Relaxed structures: Pt2Sn3

The amount of Lu in Pt2Sn3 was varied, by putting it in place of one Sn atom (10-fold site) in cells of 40 and 10 atoms. In each cell the atoms and the lattice relaxed.

Lu substituting for Sn (10-fold site) in Pt2Sn3 (P63/mmc), 4.17% Lu, relaxed in r2SCAN (our DFT code):
{"group": "P3m1", "cell": {"a": 8.753, "c": 13.055}, "sites": [["Lu", "1a", 0, 0, 0.5797], ["Pt", "1a", 0, 0, 0.1439], ["Pt", "1a", 0, 0, 0.3599], ["Pt", "1c", "2/3", "1/3", 0.6402], ["Pt", "1c", "2/3", "1/3", 0.8532], ["Pt", "3d", 0.0001, 0.5001, 0.1415], ["Pt", "3d", 0.0029, 0.5015, 0.3559], ["Pt", "3d", 0.1663, 0.3327, 0.8579], ["Pt", "3d", 0.1709, 0.3417, 0.6437], ["Sn", "1a", 0, 0, 0.929], ["Sn", "1b", "1/3", "2/3", 0.2512], ["Sn", "1b", "1/3", "2/3", 0.7622], ["Sn", "1c", "2/3", "1/3", 0.0713], ["Sn", "1c", "2/3", "1/3", 0.4256], ["Sn", "3d", 0.1657, 0.3315, 0.4295], ["Sn", "3d", 0.1661, 0.3323, 0.0708], ["Sn", "3d", 0.3321, 0.1661, 0.2507], ["Sn", "3d", 0.3338, 0.1669, 0.7473], ["Sn", "3d", 0.5006, 0.0012, 0.5692], ["Sn", "3d", 0.5014, 0.0027, 0.9282]]}

Lu substituting for Sn (10-fold site) in Pt2Sn3 (P63/mmc), 4.17% Lu, relaxed in PBEsol (our DFT code):
{"group": "P3m1", "cell": {"a": 8.722, "c": 12.989}, "sites": [["Lu", "1a", 0, 0, 0.5794], ["Pt", "1a", 0, 0, 0.1444], ["Pt", "1a", 0, 0, 0.3591], ["Pt", "1c", "2/3", "1/3", 0.6412], ["Pt", "1c", "2/3", "1/3", 0.8529], ["Pt", "3d", 0, 0.5, 0.1423], ["Pt", "3d", 0.0032, 0.5016, 0.3554], ["Pt", "3d", 0.1663, 0.3326, 0.8572], ["Pt", "3d", 0.1705, 0.3409, 0.6443], ["Sn", "1a", 0, 0, 0.9288], ["Sn", "1b", "1/3", "2/3", 0.251], ["Sn", "1b", "1/3", "2/3", 0.7607], ["Sn", "1c", "2/3", "1/3", 0.0712], ["Sn", "1c", "2/3", "1/3", 0.4254], ["Sn", "3d", 0.1656, 0.3312, 0.4296], ["Sn", "3d", 0.1662, 0.3325, 0.0709], ["Sn", "3d", 0.3322, 0.1661, 0.2506], ["Sn", "3d", 0.3334, 0.1667, 0.7474], ["Sn", "3d", 0.5006, 0.0012, 0.5696], ["Sn", "3d", 0.5012, 0.0025, 0.928]]}

Lu substituting for Sn (10-fold site) in Pt2Sn3 (P63/mmc), 4.17% Lu, relaxed in r2SCAN+SOC (our DFT code):
{"group": "P3m1", "cell": {"a": 8.746, "c": 13.028}, "sites": [["Lu", "1a", 0, 0, 0.5796], ["Pt", "1a", 0, 0, 0.1438], ["Pt", "1a", 0, 0, 0.3594], ["Pt", "1c", "2/3", "1/3", 0.6402], ["Pt", "1c", "2/3", "1/3", 0.8532], ["Pt", "3d", 0.0028, 0.5014, 0.3559], ["Pt", "3d", 0.1663, 0.3327, 0.8578], ["Pt", "3d", 0.1709, 0.3419, 0.6439], ["Pt", "3d", 0.5, 0, 0.1417], ["Sn", "1a", 0, 0, 0.9289], ["Sn", "1b", "1/3", "2/3", 0.2511], ["Sn", "1b", "1/3", "2/3", 0.7622], ["Sn", "1c", "2/3", "1/3", 0.0713], ["Sn", "1c", "2/3", "1/3", 0.4257], ["Sn", "3d", 0.1656, 0.3313, 0.4297], ["Sn", "3d", 0.1662, 0.3324, 0.0708], ["Sn", "3d", 0.3321, 0.166, 0.2506], ["Sn", "3d", 0.3338, 0.1669, 0.7471], ["Sn", "3d", 0.5005, 0.001, 0.5692], ["Sn", "3d", 0.5013, 0.0027, 0.9281]]}

Lu substituting for Sn (10-fold site) in Pt2Sn3 (P63/mmc), 4.17% Lu, relaxed in mBEEF (VASP):
{"group": "P3m1", "cell": {"a": 8.678, "c": 12.916}, "sites": [["Lu", "1a", 0, 0, 0.5847], ["Pt", "1a", 0, 0, 0.1449], ["Pt", "1a", 0, 0, 0.3598], ["Pt", "1c", "2/3", "1/3", 0.6403], ["Pt", "1c", "2/3", "1/3", 0.8524], ["Pt", "3d", 0.0032, 0.5016, 0.355], ["Pt", "3d", 0.1659, 0.3318, 0.857], ["Pt", "3d", 0.1719, 0.3439, 0.6449], ["Pt", "3d", 0.5002, 0.0003, 0.1417], ["Sn", "1a", 0, 0, 0.9301], ["Sn", "1b", "1/3", "2/3", 0.251], ["Sn", "1b", "1/3", "2/3", 0.761], ["Sn", "1c", "2/3", "1/3", 0.0699], ["Sn", "1c", "2/3", "1/3", 0.4248], ["Sn", "3d", 0.1653, 0.3306, 0.4305], ["Sn", "3d", 0.1664, 0.3328, 0.0702], ["Sn", "3d", 0.3321, 0.1661, 0.2503], ["Sn", "3d", 0.3354, 0.1677, 0.7484], ["Sn", "3d", 0.5007, 0.0014, 0.5687], ["Sn", "3d", 0.5011, 0.0022, 0.927]]}

Lu substituting for Sn (10-fold site) in Pt2Sn3 (P63/mmc), 4.17% Lu, relaxed in HSE06 (our DFT code):
{"group": "P3m1", "cell": {"a": 8.728, "c": 13.025}, "sites": [["Lu", "1a", 0, 0, 0.5807], ["Pt", "1a", 0, 0, 0.144], ["Pt", "1a", 0, 0, 0.3597], ["Pt", "1c", "2/3", "1/3", 0.6401], ["Pt", "1c", "2/3", "1/3", 0.8533], ["Pt", "3d", 0.0006, 0.5003, 0.1413], ["Pt", "3d", 0.0027, 0.5013, 0.3556], ["Pt", "3d", 0.166, 0.3321, 0.8579], ["Pt", "3d", 0.1719, 0.3439, 0.6437], ["Sn", "1a", 0, 0, 0.9292], ["Sn", "1b", "1/3", "2/3", 0.2509], ["Sn", "1b", "1/3", "2/3", 0.7633], ["Sn", "1c", "2/3", "1/3", 0.0716], ["Sn", "1c", "2/3", "1/3", 0.4256], ["Sn", "3d", 0.1659, 0.3319, 0.4294], ["Sn", "3d", 0.166, 0.3319, 0.0706], ["Sn", "3d", 0.332, 0.166, 0.2508], ["Sn", "3d", 0.3351, 0.1676, 0.7476], ["Sn", "3d", 0.5008, 0.0016, 0.5687], ["Sn", "3d", 0.5014, 0.0027, 0.9284]]}

Lu substituting for Sn (10-fold site) in Pt2Sn3 (P63/mmc), 16.7% Lu, relaxed in r2SCAN (our DFT code):
10
Lattice="4.392 0 0 -2.196 3.8036 0 0 0 13.0509" pbc="T T T"
Sn 2.196 1.268 0.91
Pt 0 2.536 1.825
Sn 0 0 3.299
Pt 0 2.536 4.631
Sn 2.196 1.268 5.608
Lu 0 2.536 7.492
Pt 2.196 1.268 8.425
Sn 0 0 9.807
Pt 2.196 1.268 11.169
Sn 0 2.536 12.089

Lu substituting for Sn (10-fold site) in Pt2Sn3 (P63/mmc), 16.7% Lu, relaxed in PBEsol (our DFT code):
10
Lattice="4.375 0 0 -2.1875 3.7889 0 0 0 12.9707" pbc="T T T"
Sn 2.188 1.263 0.909
Pt 0 2.526 1.824
Sn 0 0 3.276
Pt 0 2.526 4.601
Sn 2.188 1.263 5.576
Lu 0 2.526 7.447
Pt 2.188 1.263 8.376
Sn 0 0 9.739
Pt 2.188 1.263 11.095
Sn 0 2.526 12.011

Lu substituting for Sn (10-fold site) in Pt2Sn3 (P63/mmc), 16.7% Lu, relaxed in LDA (GPAW):
10
Lattice="4.3314 0 0 -2.1657 3.7511 0 0 0 12.8637" pbc="T T T"
Sn 2.166 1.25 0.899
Pt 0 2.501 1.809
Sn 0 0 3.249
Pt 0 2.501 4.564
Sn 2.166 1.25 5.535
Lu 0 2.501 7.386
Pt 2.166 1.25 8.308
Sn 0 0 9.653
Pt 2.166 1.25 11.003
Sn 0 2.501 11.913

Lu substituting for Sn (10-fold site) in Pt2Sn3 (P63/mmc), 16.7% Lu, relaxed in r2SCAN+SOC (our DFT code):
10
Lattice="4.3871 0 0 -2.1935 3.7993 0 0 0 13.0315" pbc="T T T"
Sn 2.194 1.266 0.908
Pt 0 2.533 1.825
Sn 0 0 3.292
Pt 0 2.533 4.62
Sn 2.194 1.266 5.603
Lu 0 2.533 7.481
Pt 2.194 1.266 8.42
Sn 0 0 9.785
Pt 2.194 1.266 11.151
Sn 0 2.533 12.072

Lu substituting for Sn (10-fold site) in Pt2Sn3 (P63/mmc), 16.7% Lu, relaxed in mBEEF (VASP):
10
Lattice="4.3583 0 0 -2.1791 3.7744 0 0 0 12.922" pbc="T T T"
Sn 2.179 1.258 0.891
Pt 0 2.516 1.814
Sn 0 0 3.259
Pt 0 2.516 4.573
Sn 2.179 1.258 5.559
Lu 0 2.516 7.439
Pt 2.179 1.258 8.359
Sn 0 0 9.707
Pt 2.179 1.258 11.049
Sn 0 2.516 11.96

Lu substituting for Sn (10-fold site) in Pt2Sn3 (P63/mmc), 16.7% Lu, relaxed in HSE06 (our DFT code):
10
Lattice="4.3855 0 0 -2.1927 3.798 0 0 0 13.0371" pbc="T T T"
Sn 2.193 1.266 0.904
Pt 0 2.532 1.816
Sn 0 0 3.297
Pt 0 2.532 4.611
Sn 2.193 1.266 5.592
Lu 0 2.532 7.485
Pt 2.193 1.266 8.42
Sn 0 0 9.824
Pt 2.193 1.266 11.158
Sn 0 2.532 12.077
